CsNbBr6 (R-3m)

CsNbBr6 was derived from CsNbCl6 (R-3m) by replacing Cl by Br.

r2SCAN: meta-GGA DFT (our DFT code), gave the structure
HSE06: hybrid DFT (VASP), relaxed for itself
PBEsol: plane-wave DFT (our DFT code), relaxed for itself
PET-MAD-S 1.6: machine-learned potential, relaxed for itself

Computing times, on virtual CPUs of a shared AMD EPYC server
Method | k-points | One run
r2SCAN (our DFT code) | 5×5×5 | 43 s on 1 CPU
PBEsol (our DFT code) | 5×5×5 | 20 s on 1 CPU
SCAN+rVV10 (VASP) | 5×5×5 | not given
DD-r2SCANH (VASP) | 3×3×3 | not given
HSE06 (VASP) | 3×3×3 | not given
PET-MAD-S 1.6 | n/a | under 1 s on 1 CPU
One run is the wall time to compute the 8-atom cell from scratch, at fixed geometry with those k-points, plus any analysis of its bands, orbitals and charges, which differs between methods. One run of DD-r2SCANH (VASP) leaves out the run for its permittivity. Semilocal runs correct the energies, forces and stresses of HSE06 (VASP) for a coarse k-mesh, and a single run's time leaves them out.

A machine-learned potential finds that this structure, once disturbed, distorts and gains at least 9 meV per atom. The formation energy's elemental references include the Br2 molecule. The HSE06 k-mesh is coarse, which can put its gap about 0.05 eV off.

Trigonal, R-3m (No. 166, hexagonal axes), with a = 7.344 Å, c = 19.963 Å
Br 18h (0.0083, 0.5042, 0.0936)
Nb 3b (0, 0, 1/2)
Cs 3a (0, 0, 0)

Nb has 6 Br at 2.53 Å.

At 0 K, r2SCAN finds a vibration that is very soft or unstable.

Property | r2SCAN | HSE06 | PBEsol | PET-MAD-S 1.6
Band gap (eV) | 1.57 | 2.38 | 1.23 | n/a
Formation energy (eV/atom) | −1.439 | −1.306 | −1.278 | −1.432
Volume per atom (Å³) | 38.85 | 40.67 | 36.85 | 37.77
Harmonic-mean electron mass (m_e) | 0.918 | n/a | 0.707 | n/a
Mean electronic permittivity | 3.82 | n/a | 4.63 | n/a
Highest TO phonon at Γ (cm⁻¹) | 243 | n/a | 243 | 233

In r2SCAN the gap is indirect; the valence edge is mainly Br p; the conduction edge is mainly Nb d and Br p. The hybrid DD-r2SCANH in the program VASP disagrees on the band gap, giving 3.22 eV.